Crystal record: InGe3O6H3 (R3m)

This crystal was built from ScC3O6H3 (R3m; itself made from YC3O6H3 by substitution) by replacing C by Ge, then replacing Sc by In.

How was it computed?
r2SCAN: meta-GGA DFT (VASP), gave the structure
B3LYP: hybrid DFT (VASP), at the r2SCAN geometry

Computing times, on virtual CPUs of a shared Intel Xeon server
Method | k-points | One run
r2SCAN (VASP) | 6×6×6 | not given
r2SCAN (GPAW) | 6×6×6 | 6.1 min on 8 CPUs
mBJ (VASP) | 6×6×6 | not given
B3LYP (VASP) | 3×3×3 | not given
One run is the wall time to compute the 13-atom cell from scratch, at fixed geometry with those k-points, plus any analysis of its bands, orbitals and charges, which differs between methods.

A machine-learned potential finds that this structure, once disturbed, distorts and gains at least 148 meV per atom. The B3LYP k-mesh misses a band edge, which was reached by a step of 0.15 eV along the r2SCAN bands.

Where are the atoms?
The crystal is trigonal (R3m). Its primitive cell in extended XYZ format, in Å:
13
Lattice="5.7185 3.3016 1.6372 -5.7185 3.3016 1.6372 0 -6.6032 1.6372" pbc="T T T"
H -1.929 1.114 1.426
H 0 -2.227 1.426
H 1.929 1.114 1.426
Ge -2.822 -1.629 2.38
Ge 0 3.259 2.38
Ge 2.822 -1.629 2.38
O -1.57 -0.907 3.321
O 0 4.607 3.757
O 3.989 -2.303 3.757
O -3.989 -2.303 3.757
O 0 1.813 3.321
O 1.57 -0.907 3.321
In 0 0 4.412

What does the calculation predict?
Property | Method and value
Band gap (eV) | r2SCAN gives 2.49, B3LYP gives 3.76
Formation energy (eV/atom) | r2SCAN gives −1.053
Volume per atom (Å³) | r2SCAN gives 14.27
Harmonic-mean electron mass (m_e) | r2SCAN gives 1.269

In r2SCAN the gap is indirect; the valence edge is mainly O p; the conduction edge is mainly Ge p and O p. The machine-learned potential MACE-MPA-0 disagrees on the volume per atom, giving 15.82 Å³.

What is known of its stability?
At 0 K, the machine-learned potential MACE-MPA-0 finds it unstable, with imaginary vibration at the zone centre (down to 197i cm⁻¹).